Computed properties of PdZnAgCu (P4mm)

This crystal was derived from PdAuAgCu (P4mm) by replacing Au by Zn.

We optimised the atoms and lattice with plane-wave r2SCAN in our DFT code, keeping the symmetry. For comparison we relaxed it with the hybrid HSE06 (our DFT code).

Computing times, on virtual CPUs of a shared AMD EPYC server
Method | k-points | One run
r2SCAN (our DFT code) | 13×13×5 | 41 s on 1 CPU
r2SCAN+D3(BJ)-ATM+SOC (our DFT code) | 13×13×5 | 59 s on 1 CPU
MS-PBEl (VASP) | 13×13×5 | not given
HSE06 (our DFT code) | 11×11×4 | 37 s on 4 CPUs
One run is the wall time to compute the 4-atom cell from scratch, at fixed geometry with those k-points, plus any analysis of its bands, orbitals and charges, which differs between methods.

The plasma energy is the unscreened one, from the bands' slopes on the Fermi surface, which was sampled on a fine grid of its own, and not on the k-mesh. It is not the plasmon's energy, which is shifted by transitions between bands. Among metals that have been measured, Drude fits to optical data mostly come within 10% of such values for simple and noble metals. They are up to about 40% lower for transition metals and their compounds, and lower still for strongly correlated ones. The mean over directions is a root mean square. The resistivity is only the part that phonons cause in a perfect, ordered crystal, by the Boltzmann equation with harmonic phonons and no thermal expansion. In tests, half of 74 compounds measured 1.1 to 2 times r2SCAN's value, or 1.2 to 2.1 times PBEsol's, in part from their defects. A quarter measured more, carbides often several times as much, and a few about a third less than was computed. The mean over directions is the inverse of the mean conductivity, and is near a polycrystal's value. HSE06 tends to make a metal's bands too wide and its moments too large, so a GGA is often nearer to measurement.

Method | Formation energy (eV/atom) | Volume per atom (Å³) | Resistivity from phonons at 300 K (mean over directions), in μΩ cm | Drude plasma energy (mean over directions), in eV
r2SCAN | −0.114 | 14.25 | 5.19 | 7.25
HSE06 | −0.172 | 14.71 | n/a | n/a

It has no band gap in r2SCAN. It has none in HSE06 either.

At 0 K, r2SCAN finds no imaginary vibration in a supercell of 128 atoms, though HSE06 finds almost no stiffness against one strain.

data_PdZnAgCu
_symmetry_space_group_name_H-M 'P4mm'
_symmetry_Int_Tables_number 99
_cell_length_a 2.999
_cell_length_b 2.999
_cell_length_c 6.335
_cell_angle_alpha 90
_cell_angle_beta 90
_cell_angle_gamma 90
loop_
_atom_site_label
_atom_site_fract_x
_atom_site_fract_y
_atom_site_fract_z
Cu1 0.5 0.5 0.2385
Pd1 0 0 0.0059
Ag1 0.5 0.5 0.7133
Zn1 0 0 0.4461